Relaxed structures: WS2

A uniaxial stress strained a sheet of WS2 in its plane, at right angles to a shortest lattice vector. Positive strain is tensile. The atoms and the rest of the lattice relaxed, so that the only stress is the imposed one.

A sheet of WS2, -1.5% uniaxial strain in its plane, at right angles to a shortest lattice vector, relaxed in PBE (VASP):
6
Lattice="0 3.2077 0 -5.6377 0 0 0 0 16.5588" pbc="T T F"
S -1.759 3.174 6.529
S -4.617 1.57 6.937
W -1.136 1.57 8.21
W -3.377 3.174 8.349
S -5.534 3.174 9.622
S -2.754 1.57 10.029

A sheet of WS2, -0.75% uniaxial strain in its plane, at right angles to a shortest lattice vector, relaxed in PBE (VASP):
6
Lattice="0 3.2036 0 -5.6806 0 0 0 0 16.5588" pbc="T T F"
S -1.775 3.17 6.531
S -4.655 1.568 6.945
W -1.147 1.568 8.211
W -3.4 3.17 8.348
S -5.573 3.17 9.614
S -2.772 1.568 10.027

A sheet of WS2, +0.75% uniaxial strain in its plane, at right angles to a shortest lattice vector, relaxed in PBE (VASP):
6
Lattice="0 3.1957 0 -5.7665 0 0 0 0 16.5588" pbc="T T F"
S -1.808 3.162 6.536
S -4.731 1.565 6.959
W -1.169 1.565 8.213
W -3.447 3.162 8.346
S -5.652 3.162 9.6
S -2.808 1.565 10.023

A sheet of WS2, +1.5% uniaxial strain in its plane, at right angles to a shortest lattice vector, relaxed in PBE (VASP):
6
Lattice="0 3.1921 0 -5.8094 0 0 0 0 16.5588" pbc="T T F"
S -1.825 3.159 6.538
S -4.768 1.563 6.966
W -1.18 1.563 8.215
W -3.47 3.159 8.344
S -5.692 3.159 9.593
S -2.826 1.563 10.02

A sheet of WS2, +1.5% uniaxial strain in its plane, at right angles to a shortest lattice vector, other dimensions held, relaxed in PBE (VASP):
6
Lattice="0 3.1993 0 -5.8094 0 0 0 0 16.5588" pbc="T T F"
S -1.824 3.166 6.54
S -4.767 1.566 6.968
W -1.181 1.566 8.214
W -3.47 3.166 8.344
S -5.693 3.166 9.591
S -2.827 1.566 10.019
